Relaxed structures: TiZrTa2Si2

In TiZrTa2Si2, every Ta atom was replaced by V, Nb, Mo or W. Each began in the structure of TiZrTa2Si2, and the atoms and the lattice relaxed within its symmetry.

TiZrTa2Si2 (I4mm), relaxed in LDA (GPAW):
{"group": "I4mm", "cell": {"a": 3.741, "c": 14.241}, "sites": [["Si", "2a", 0, 0, 0.1858], ["Si", "2a", 0, 0, 0.4596], ["Ta", "4b", 0, 0.5, 0.3245], ["Ti", "2a", 0, 0, 0.9983], ["Zr", "2a", 0, 0, 0.6449]]}

TiZrTa2Si2 (I4mm), relaxed in N12 (VASP):
{"group": "I4mm", "cell": {"a": 3.757, "c": 14.422}, "sites": [["Si", "2a", 0, 0, 0.1867], ["Si", "2a", 0, 0, 0.4583], ["Ta", "4b", 0, 0.5, 0.3246], ["Ti", "2a", 0, 0, 0.0009], ["Zr", "2a", 0, 0, 0.6424]]}

TiZrV2Si2 (I4mm), relaxed in PBEsol (our DFT code):
{"group": "I4mm", "cell": {"a": 3.591, "c": 14.028}, "sites": [["Si", "2a", 0, 0, 0.1945], ["Si", "2a", 0, 0, 0.4526], ["Ti", "2a", 0, 0, 0.998], ["V", "4b", 0, 0.5, 0.3244], ["Zr", "2a", 0, 0, 0.6436]]}

TiZrV2Si2 (I4mm), relaxed in N12 (VASP):
{"group": "I4mm", "cell": {"a": 3.584, "c": 14.086}, "sites": [["Si", "2a", 0, 0, 0.1944], ["Si", "2a", 0, 0, 0.4525], ["Ti", "2a", 0, 0, 0.9996], ["V", "4b", 0, 0.5, 0.3245], ["Zr", "2a", 0, 0, 0.6421]]}

TiZrV2Si2 (I4mm), relaxed in r2SCAN+SOC (our DFT code):
{"group": "I4mm", "cell": {"a": 3.621, "c": 14.107}, "sites": [["Si", "2a", 0, 0, 0.1951], ["Si", "2a", 0, 0, 0.4523], ["Ti", "2a", 0, 0, 0.9975], ["V", "4b", 0, 0.5, 0.3245], ["Zr", "2a", 0, 0, 0.6438]]}

TiZrV2Si2 (I4mm), relaxed in HSE06 (our DFT code):
{"group": "I4mm", "cell": {"a": 3.599, "c": 14.101}, "sites": [["Si", "2a", 0, 0, 0.1957], ["Si", "2a", 0, 0, 0.4519], ["Ti", "2a", 0, 0, 0.9984], ["V", "4b", 0, 0.5, 0.3244], ["Zr", "2a", 0, 0, 0.6428]]}

TiZrNb2Si2 (I4mm), relaxed in PBEsol (our DFT code):
{"group": "I4mm", "cell": {"a": 3.752, "c": 14.412}, "sites": [["Nb", "4b", 0, 0.5, 0.3245], ["Si", "2a", 0, 0, 0.1854], ["Si", "2a", 0, 0, 0.4599], ["Ti", "2a", 0, 0, 0.9992], ["Zr", "2a", 0, 0, 0.6442]]}

TiZrNb2Si2 (I4mm), relaxed in N12 (VASP):
{"group": "I4mm", "cell": {"a": 3.74, "c": 14.491}, "sites": [["Nb", "4b", 0, 0.5, 0.3246], ["Si", "2a", 0, 0, 0.1857], ["Si", "2a", 0, 0, 0.4593], ["Ti", "2a", 0, 0, 0.0014], ["Zr", "2a", 0, 0, 0.6421]]}

TiZrNb2Si2 (I4mm), relaxed in r2SCAN+SOC (our DFT code):
{"group": "I4mm", "cell": {"a": 3.784, "c": 14.511}, "sites": [["Nb", "4b", 0, 0.5, 0.3246], ["Si", "2a", 0, 0, 0.1858], ["Si", "2a", 0, 0, 0.4597], ["Ti", "2a", 0, 0, 0.9989], ["Zr", "2a", 0, 0, 0.644]]}

TiZrNb2Si2 (I4mm), relaxed in HSE06 (our DFT code):
{"group": "I4mm", "cell": {"a": 3.776, "c": 14.444}, "sites": [["Nb", "4b", 0, 0.5, 0.3246], ["Si", "2a", 0, 0, 0.1864], ["Si", "2a", 0, 0, 0.4592], ["Ti", "2a", 0, 0, 0.9988], ["Zr", "2a", 0, 0, 0.6439]]}

TiZrMo2Si2 (I4mm), relaxed in PBEsol (our DFT code):
{"group": "I4mm", "cell": {"a": 3.699, "c": 14.048}, "sites": [["Mo", "4b", 0, 0.5, 0.3245], ["Si", "2a", 0, 0, 0.1881], ["Si", "2a", 0, 0, 0.4577], ["Ti", "2a", 0, 0, 0.996], ["Zr", "2a", 0, 0, 0.6468]]}

TiZrMo2Si2 (I4mm), relaxed in N12 (VASP):
{"group": "I4mm", "cell": {"a": 3.683, "c": 14.18}, "sites": [["Mo", "4b", 0, 0.5, 0.3245], ["Si", "2a", 0, 0, 0.188], ["Si", "2a", 0, 0, 0.4573], ["Ti", "2a", 0, 0, 0.9995], ["Zr", "2a", 0, 0, 0.6438]]}

TiZrMo2Si2 (I4mm), relaxed in r2SCAN+SOC (our DFT code):
{"group": "I4mm", "cell": {"a": 3.728, "c": 14.124}, "sites": [["Mo", "4b", 0, 0.5, 0.3246], ["Si", "2a", 0, 0, 0.1885], ["Si", "2a", 0, 0, 0.4576], ["Ti", "2a", 0, 0, 0.9953], ["Zr", "2a", 0, 0, 0.6471]]}

TiZrMo2Si2 (I4mm), relaxed in HSE06 (our DFT code):
{"group": "I4mm", "cell": {"a": 3.709, "c": 14.082}, "sites": [["Mo", "4b", 0, 0.5, 0.3245], ["Si", "2a", 0, 0, 0.1887], ["Si", "2a", 0, 0, 0.4577], ["Ti", "2a", 0, 0, 0.9955], ["Zr", "2a", 0, 0, 0.6466]]}

TiZrW2Si2 (I4mm), unstable to distortion according to a learned potential, relaxed in PBEsol (our DFT code):
{"group": "I4mm", "cell": {"a": 3.735, "c": 13.952}, "sites": [["Si", "2a", 0, 0, 0.1883], ["Si", "2a", 0, 0, 0.4577], ["Ti", "2a", 0, 0, 0.9938], ["W", "4b", 0, 0.5, 0.3246], ["Zr", "2a", 0, 0, 0.6486]]}

TiZrW2Si2 (I4mm), unstable to distortion according to a learned potential, relaxed in LDA (GPAW):
{"group": "I4mm", "cell": {"a": 3.707, "c": 13.859}, "sites": [["Si", "2a", 0, 0, 0.1877], ["Si", "2a", 0, 0, 0.4581], ["Ti", "2a", 0, 0, 0.994], ["W", "4b", 0, 0.5, 0.3246], ["Zr", "2a", 0, 0, 0.6486]]}

TiZrW2Si2 (I4mm), unstable to distortion according to a learned potential, relaxed in N12 (VASP):
{"group": "I4mm", "cell": {"a": 3.719, "c": 14.063}, "sites": [["Si", "2a", 0, 0, 0.1883], ["Si", "2a", 0, 0, 0.4571], ["Ti", "2a", 0, 0, 0.9976], ["W", "4b", 0, 0.5, 0.3246], ["Zr", "2a", 0, 0, 0.6454]]}

TiZrW2Si2 (I4mm), unstable to distortion according to a learned potential, relaxed in r2SCAN+SOC (our DFT code):
{"group": "I4mm", "cell": {"a": 3.767, "c": 13.98}, "sites": [["Si", "2a", 0, 0, 0.1892], ["Si", "2a", 0, 0, 0.4572], ["Ti", "2a", 0, 0, 0.9925], ["W", "4b", 0, 0.5, 0.3247], ["Zr", "2a", 0, 0, 0.6494]]}

TiZrW2Si2 (I4mm), unstable to distortion according to a learned potential, relaxed in HSE06 (our DFT code):
{"group": "I4mm", "cell": {"a": 3.75, "c": 13.977}, "sites": [["Si", "2a", 0, 0, 0.1891], ["Si", "2a", 0, 0, 0.4576], ["Ti", "2a", 0, 0, 0.9931], ["W", "4b", 0, 0.5, 0.3246], ["Zr", "2a", 0, 0, 0.6487]]}

TiZrMo2Si2 (I4mm), held on the lattice of TiZrTa2Si2, relaxed in r2SCAN (our DFT code):
{"group": "I4mm", "cell": {"a": 3.801, "c": 14.428}, "sites": [["Mo", "4b", 0, 0.5, 0.3247], ["Si", "2a", 0, 0, 0.1905], ["Si", "2a", 0, 0, 0.4565], ["Ti", "2a", 0, 0, 0.9924], ["Zr", "2a", 0, 0, 0.6487]]}

TiZrMo2Si2 (I4mm), held on the lattice of TiZrTa2Si2, relaxed in PBEsol (our DFT code):
{"group": "I4mm", "cell": {"a": 3.771, "c": 14.346}, "sites": [["Mo", "4b", 0, 0.5, 0.3246], ["Si", "2a", 0, 0, 0.1901], ["Si", "2a", 0, 0, 0.4565], ["Ti", "2a", 0, 0, 0.9939], ["Zr", "2a", 0, 0, 0.6481]]}

TiZrMo2Si2 (I4mm), held on the lattice of TiZrTa2Si2, relaxed in N12 (VASP):
{"group": "I4mm", "cell": {"a": 3.757, "c": 14.423}, "sites": [["Mo", "4b", 0, 0.5, 0.3245], ["Si", "2a", 0, 0, 0.1895], ["Si", "2a", 0, 0, 0.456], ["Ti", "2a", 0, 0, 0.9987], ["Zr", "2a", 0, 0, 0.6444]]}

TiZrMo2Si2 (I4mm), held on the lattice of TiZrTa2Si2, relaxed in r2SCAN+SOC (our DFT code):
{"group": "I4mm", "cell": {"a": 3.803, "c": 14.414}, "sites": [["Mo", "4b", 0, 0.5, 0.3247], ["Si", "2a", 0, 0, 0.1905], ["Si", "2a", 0, 0, 0.4565], ["Ti", "2a", 0, 0, 0.9924], ["Zr", "2a", 0, 0, 0.6488]]}

TiZrMo2Si2 (I4mm), held on the lattice of TiZrTa2Si2, relaxed in HSE06 (our DFT code):
{"group": "I4mm", "cell": {"a": 3.798, "c": 14.373}, "sites": [["Mo", "4b", 0, 0.5, 0.3247], ["Si", "2a", 0, 0, 0.1913], ["Si", "2a", 0, 0, 0.4564], ["Ti", "2a", 0, 0, 0.9916], ["Zr", "2a", 0, 0, 0.649]]}
